Relaxed structures: Au6AgSn8

Films of Au6AgSn8 were cut with (0001), (11-20) or (10-11) faces. Each has the bulk's composition, and bare surfaces. Indices refer to the conventional cell of the ordered crystal (R-3). The in-plane lattice was held at the bulk's, and all atoms relaxed.

Au6AgSn8 (R-3), relaxed in PBEsol:
{"group": "R-3", "cell": {"a": 8.051, "c": 18.722}, "sites": [["Ag", "3a", 0, 0, 0], ["Au", "18f", 0.0045, 0.3501, 0.927], ["Sn", "6c", 0, 0, 0.3328], ["Sn", "18f", 0.0051, 0.3166, 0.1061]]}

The (0001) surface of Au6AgSn8 (R-3), 12.5 Å film, relaxed in r2SCAN:
30
Lattice="8.0705 0 0 -4.0353 6.9893 0 0 0 23.2152" pbc="T T F"
Sn -1.315 2.41 6.509
Sn 2.606 4.645 6.509
Sn -1.29 6.923 6.509
Au 5.419 0.038 7.168
Au 1.359 2.278 7.168
Au 5.328 4.674 7.168
Sn 0 0 8.432
Sn 4.035 2.33 8.43
Ag 0 4.66 8.451
Au 2.669 0.088 9.73
Au 6.66 2.267 9.73
Au 2.777 4.634 9.73
Sn 1.254 2.413 10.581
Sn -2.572 4.697 10.581
Sn 1.318 6.868 10.581
Sn 2.717 0.121 12.634
Sn 6.607 2.293 12.634
Sn 2.781 4.576 12.634
Au 1.259 2.355 13.485
Au -2.625 4.722 13.485
Au 1.366 6.902 13.485
Sn 0 0 14.783
Ag 4.035 2.33 14.764
Sn 0 4.66 14.785
Au -1.293 2.315 16.047
Au 2.677 4.712 16.047
Au -1.384 6.952 16.047
Sn 5.326 0.066 16.706
Sn 1.429 2.344 16.706
Sn 5.351 4.579 16.706

The (0001) surface of Au6AgSn8 (R-3), 12.5 Å film, relaxed in PBEsol:
30
Lattice="8.0511 0 0 -4.0255 6.9724 0 0 0 23.2152" pbc="T T F"
Sn -1.31 2.404 6.602
Sn 2.599 4.636 6.602
Sn -1.289 6.905 6.602
Au 5.398 0.033 7.306
Au 1.356 2.281 7.306
Au 5.323 4.658 7.306
Sn 0 0 8.51
Sn 4.026 2.324 8.511
Ag 0 4.648 8.536
Au 2.667 0.068 9.727
Au 6.659 2.275 9.727
Au 2.751 4.629 9.727
Sn 1.262 2.403 10.579
Sn -2.576 4.679 10.579
Sn 1.314 6.864 10.579
Sn 2.712 0.109 12.637
Sn 6.601 2.294 12.637
Sn 2.764 4.57 12.637
Au 1.274 2.343 13.488
Au -2.633 4.697 13.488
Au 1.359 6.904 13.488
Sn 0 0 14.705
Ag 4.026 2.324 14.679
Sn 0 4.648 14.704
Au -1.298 2.315 15.909
Au 2.67 4.691 15.909
Au -1.372 6.939 15.909
Sn 5.314 0.068 16.613
Sn 1.427 2.336 16.613
Sn 5.335 4.568 16.613

The (11-20) surface of Au6AgSn8 (R-3), 8.1 Å film, relaxed in r2SCAN:
30
Lattice="7.912 0.0824 0 -0.437 11.2937 0 0 0 20.0182" pbc="T T F"
Sn 5.874 5.907 6.254
Sn 2.438 1.673 6.721
Sn 4.606 8.721 7.148
Sn 7.311 2.12 7.221
Au 4.596 3.389 7.284
Au 7.37 8.112 7.348
Sn 1.501 9.965 7.532
Au 6.573 10.781 7.822
Ag 3.831 5.928 8.308
Au 6.866 4.558 8.531
Sn 1.122 6.312 8.678
Au 1.258 0.815 9.289
Au 3.01 8.578 9.531
Sn 3.438 2.559 9.596
Sn 5.959 6.904 9.883
Sn 5.253 10.16 10.135
Sn 0.299 3.129 10.422
Au 0.291 8.404 10.487
Au 2.48 4.873 10.729
Sn 2.179 10.67 11.34
Au 4.783 1.212 11.487
Ag 7.382 11.136 11.71
Au 4.64 6.283 12.196
Sn 1.799 7.017 12.486
Au 7.054 2.382 12.735
Au 3.842 8.952 12.67
Sn 4.339 3.65 12.797
Sn 6.607 8.343 12.87
Sn 1.299 4.015 13.297
Sn 5.338 11.158 13.764

The (11-20) surface of Au6AgSn8 (R-3), 8.1 Å film, relaxed in PBEsol:
30
Lattice="7.782 -0.0004 0 -0.5468 11.184 0 0 0 20.0182" pbc="T T F"
Sn 5.671 5.721 6.22
Sn 2.357 1.554 6.736
Sn 7.13 1.99 7.22
Au 4.512 3.223 7.227
Sn 4.351 8.493 7.16
Au 7.108 7.865 7.381
Sn 1.402 9.744 7.665
Au 6.347 10.527 7.717
Ag 3.667 5.703 8.246
Au 6.672 4.436 8.55
Sn 1.028 6.233 8.738
Au 1.184 0.782 9.289
Sn 3.394 2.519 9.59
Au 2.992 8.279 9.683
Sn 5.681 6.736 9.905
Sn 5.172 10.039 10.113
Au 0.079 8.496 10.335
Sn 0.224 3.073 10.428
Au 2.433 4.81 10.729
Sn 2.043 10.543 11.28
Au 4.728 1.155 11.468
Ag 7.186 11.073 11.773
Au 4.505 6.248 12.301
Sn 1.669 7.031 12.353
Au 3.745 8.91 12.638
Au 6.888 2.369 12.792
Sn 4.27 3.601 12.798
Sn 6.502 8.282 12.858
Sn 1.26 4.038 13.282
Sn 5.182 11.055 13.799

The (10-11) surface of Au6AgSn8 (R-3), 13.1 Å film, relaxed in r2SCAN:
30
Lattice="7.912 -0.0669 0 -3.7375 6.9739 0 0 0 25.0615" pbc="T T F"
Sn 5.174 2.623 6.624
Sn -2.346 5.702 7.096
Au 3.333 0.756 7.488
Sn 0.446 1.774 7.496
Au 2.611 3.471 7.749
Sn 0.877 5.511 8.286
Au -1.195 3.711 8.825
Au 1.328 0.14 9.69
Ag 4.445 2.061 9.713
Sn 3.746 4.943 9.818
Sn -0.72 1.728 10.747
Au 1.63 6.534 10.823
Sn -0.804 5.146 11.264
Sn 2.54 1.388 11.875
Au 4.337 3.546 12.158
Au 0.396 3.023 12.904
Sn 2.193 5.182 13.187
Sn 5.537 1.424 13.797
Au 3.102 0.035 14.238
Sn -2.459 4.908 14.314
Sn 0.986 1.627 15.243
Ag 0.288 4.509 15.349
Au 3.405 6.43 15.372
Au 5.928 2.858 16.237
Sn 3.856 1.059 16.775
Au 2.122 3.099 17.313
Sn 4.287 4.796 17.566
Au 1.4 5.813 17.573
Sn 7.078 0.868 17.966
Sn -0.442 3.946 18.437

The (10-11) surface of Au6AgSn8 (R-3), 13.1 Å film, relaxed in PBEsol:
30
Lattice="7.782 0.0003 0 -3.6176 6.8901 0 0 0 25.0615" pbc="T T F"
Sn 5.042 2.75 6.692
Sn -2.45 5.792 7.086
Au 3.116 0.933 7.487
Sn 0.343 1.953 7.539
Au 2.514 3.644 7.821
Sn 0.802 5.681 8.409
Au -1.286 3.915 8.889
Au 1.269 0.201 9.685
Ag 4.338 2.155 9.672
Sn 3.651 5.03 9.913
Sn -0.741 1.823 10.689
Au 1.573 6.642 10.985
Sn -0.852 5.196 11.41
Sn 2.489 1.491 11.852
Au 4.395 3.549 12.139
Au 0.316 3.012 12.923
Sn 2.222 5.069 13.209
Sn 5.563 1.364 13.652
Au -0.48 6.808 14.076
Sn -2.33 4.737 14.372
Sn 1.06 1.53 15.149
Ag 0.373 4.405 15.389
Au 3.442 6.359 15.377
Au 5.997 2.646 16.172
Sn 3.909 0.88 16.652
Au 2.197 2.916 17.24
Sn 4.368 4.607 17.522
Au 1.595 5.627 17.575
Sn 7.161 0.768 17.976
Sn -0.331 3.81 18.37
